Relaxed structures: Y5Ge3

In Y5Ge3, one Ge atom in 12 was replaced by Mg or Cd. All runs used one cell of 32 atoms, in which the atoms and the lattice relaxed.

Y5Ge3 (P63/mcm), relaxed in r2SCAN+D3(BJ)-ATM:
{"group": "P6_3/mcm", "cell": {"a": 8.471, "c": 6.407}, "sites": [["Ge", "6g", 0, 0.393, 0.75], ["Y", "4d", "1/3", "2/3", 0], ["Y", "6g", 0, 0.2428, 0.25]]}

Mg substituting for Ge in Y5Ge3 (P63/mcm), 1 in 12, relaxed in r2SCAN:
{"group": "Amm2", "cell": {"a": 12.93, "b": 14.865, "c": 8.515}, "sites": [["Ge", "2a", 0, 0, 0.6074], ["Ge", "4c", 0.26, 0, 0.3976], ["Ge", "4d", 0, 0.1957, 0.1972], ["Ge", "4e", 0.5, 0.1963, 0.1974], ["Ge", "8f", 0.2464, 0.1958, 0.8042], ["Mg", "2b", 0.5, 0, 0.5906], ["Y", "2a", 0, 0, 0.2425], ["Y", "2b", 0.5, 0, 0.2285], ["Y", "4c", 0.2473, 0, 0.7582], ["Y", "4d", 0, 0.1223, 0.8786], ["Y", "4e", 0.5, 0.1234, 0.88], ["Y", "8f", 0.1242, 0.1648, 0.5009], ["Y", "8f", 0.2469, 0.1213, 0.1235], ["Y", "8f", 0.373, 0.175, 0.4996]]}

Mg substituting for Ge in Y5Ge3 (P63/mcm), 1 in 12, relaxed in PBEsol:
{"group": "Amm2", "cell": {"a": 12.69, "b": 14.74, "c": 8.435}, "sites": [["Ge", "2a", 0, 0, 0.6072], ["Ge", "4c", 0.261, 0, 0.3982], ["Ge", "4d", 0, 0.1963, 0.1973], ["Ge", "4e", 0.5, 0.1965, 0.199], ["Ge", "8f", 0.2462, 0.1959, 0.8035], ["Mg", "2b", 0.5, 0, 0.5895], ["Y", "2a", 0, 0, 0.2423], ["Y", "2b", 0.5, 0, 0.2277], ["Y", "4c", 0.2455, 0, 0.7578], ["Y", "4d", 0, 0.1224, 0.8786], ["Y", "4e", 0.5, 0.1239, 0.8814], ["Y", "8f", 0.1242, 0.1646, 0.5005], ["Y", "8f", 0.247, 0.1212, 0.1232], ["Y", "8f", 0.3723, 0.1761, 0.4998]]}

Mg substituting for Ge in Y5Ge3 (P63/mcm), 1 in 12, relaxed in r2SCAN+D3(BJ)-ATM:
{"group": "Amm2", "cell": {"a": 12.859, "b": 14.816, "c": 8.487}, "sites": [["Ge", "2a", 0, 0, 0.6074], ["Ge", "4c", 0.2603, 0, 0.3978], ["Ge", "4d", 0, 0.1958, 0.1972], ["Ge", "4e", 0.5, 0.1963, 0.1975], ["Ge", "8f", 0.2463, 0.1958, 0.8042], ["Mg", "2b", 0.5, 0, 0.5901], ["Y", "2a", 0, 0, 0.2424], ["Y", "2b", 0.5, 0, 0.2281], ["Y", "4c", 0.2472, 0, 0.7585], ["Y", "4d", 0, 0.1222, 0.8787], ["Y", "4e", 0.5, 0.1233, 0.8799], ["Y", "8f", 0.1242, 0.1648, 0.5009], ["Y", "8f", 0.247, 0.1212, 0.1235], ["Y", "8f", 0.373, 0.175, 0.4997]]}

Mg substituting for Ge in Y5Ge3 (P63/mcm), 1 in 12, relaxed in HSE06:
{"group": "Amm2", "cell": {"a": 12.931, "b": 14.839, "c": 8.514}, "sites": [["Ge", "2a", 0, 0, 0.6067], ["Ge", "4c", 0.2577, 0, 0.3979], ["Ge", "4d", 0, 0.1964, 0.1977], ["Ge", "4e", 0.5, 0.1968, 0.1974], ["Ge", "8f", 0.2464, 0.1965, 0.8038], ["Mg", "2b", 0.5, 0, 0.5908], ["Y", "2a", 0, 0, 0.242], ["Y", "2b", 0.5, 0, 0.2285], ["Y", "4c", 0.2474, 0, 0.7592], ["Y", "4d", 0, 0.1219, 0.8791], ["Y", "4e", 0.5, 0.1227, 0.8797], ["Y", "8f", 0.124, 0.1648, 0.5011], ["Y", "8f", 0.2471, 0.121, 0.1231], ["Y", "8f", 0.3733, 0.1741, 0.4995]]}

Cd substituting for Ge in Y5Ge3 (P63/mcm), 1 in 12, relaxed in r2SCAN:
{"group": "Amm2", "cell": {"a": 12.972, "b": 14.787, "c": 8.512}, "sites": [["Cd", "2b", 0.5, 0, 0.599], ["Ge", "2a", 0, 0, 0.6063], ["Ge", "4c", 0.2522, 0, 0.395], ["Ge", "4d", 0, 0.1962, 0.1965], ["Ge", "4e", 0.5, 0.1972, 0.1977], ["Ge", "8f", 0.2473, 0.1965, 0.8039], ["Y", "2a", 0, 0, 0.2422], ["Y", "2b", 0.5, 0, 0.2367], ["Y", "4c", 0.2482, 0, 0.7575], ["Y", "4d", 0, 0.1219, 0.878], ["Y", "4e", 0.5, 0.1224, 0.8808], ["Y", "8f", 0.1239, 0.1657, 0.5001], ["Y", "8f", 0.2472, 0.1214, 0.1223], ["Y", "8f", 0.3737, 0.1702, 0.4999]]}

Cd substituting for Ge in Y5Ge3 (P63/mcm), 1 in 12, relaxed in PBEsol:
{"group": "Amm2", "cell": {"a": 12.726, "b": 14.672, "c": 8.434}, "sites": [["Cd", "2b", 0.5, 0, 0.5987], ["Ge", "2a", 0, 0, 0.6056], ["Ge", "4c", 0.2534, 0, 0.3957], ["Ge", "4d", 0, 0.1966, 0.1968], ["Ge", "4e", 0.5, 0.1974, 0.1989], ["Ge", "8f", 0.2473, 0.1967, 0.8033], ["Y", "2a", 0, 0, 0.242], ["Y", "2b", 0.5, 0, 0.2365], ["Y", "4c", 0.2471, 0, 0.7567], ["Y", "4d", 0, 0.1219, 0.878], ["Y", "4e", 0.5, 0.1229, 0.8822], ["Y", "8f", 0.1241, 0.1657, 0.4998], ["Y", "8f", 0.2473, 0.1213, 0.1221], ["Y", "8f", 0.3732, 0.1715, 0.5]]}

Cd substituting for Ge in Y5Ge3 (P63/mcm), 1 in 12, relaxed in r2SCAN+D3(BJ)-ATM:
{"group": "Amm2", "cell": {"a": 12.901, "b": 14.741, "c": 8.486}, "sites": [["Cd", "2b", 0.5, 0, 0.5989], ["Ge", "2a", 0, 0, 0.6062], ["Ge", "4c", 0.2524, 0, 0.3951], ["Ge", "4d", 0, 0.1963, 0.1965], ["Ge", "4e", 0.5, 0.1972, 0.1978], ["Ge", "8f", 0.2473, 0.1965, 0.8038], ["Y", "2a", 0, 0, 0.242], ["Y", "2b", 0.5, 0, 0.2365], ["Y", "4c", 0.2482, 0, 0.7577], ["Y", "4d", 0, 0.1218, 0.8781], ["Y", "4e", 0.5, 0.1222, 0.881], ["Y", "8f", 0.1239, 0.1657, 0.5], ["Y", "8f", 0.2473, 0.1213, 0.1223], ["Y", "8f", 0.3737, 0.1703, 0.5]]}

Cd substituting for Ge in Y5Ge3 (P63/mcm), 1 in 12, relaxed in HSE06:
{"group": "Amm2", "cell": {"a": 12.967, "b": 14.773, "c": 8.513}, "sites": [["Cd", "2b", 0.5, 0, 0.5988], ["Ge", "2a", 0, 0, 0.6054], ["Ge", "4c", 0.251, 0, 0.3954], ["Ge", "4d", 0, 0.1968, 0.197], ["Ge", "4e", 0.5, 0.1977, 0.1978], ["Ge", "8f", 0.2472, 0.1972, 0.8036], ["Y", "2a", 0, 0, 0.2414], ["Y", "2b", 0.5, 0, 0.2362], ["Y", "4c", 0.2487, 0, 0.7586], ["Y", "4d", 0, 0.1215, 0.8785], ["Y", "4e", 0.5, 0.1218, 0.8807], ["Y", "8f", 0.1237, 0.1656, 0.5001], ["Y", "8f", 0.2473, 0.1211, 0.1221], ["Y", "8f", 0.3739, 0.1695, 0.4998]]}
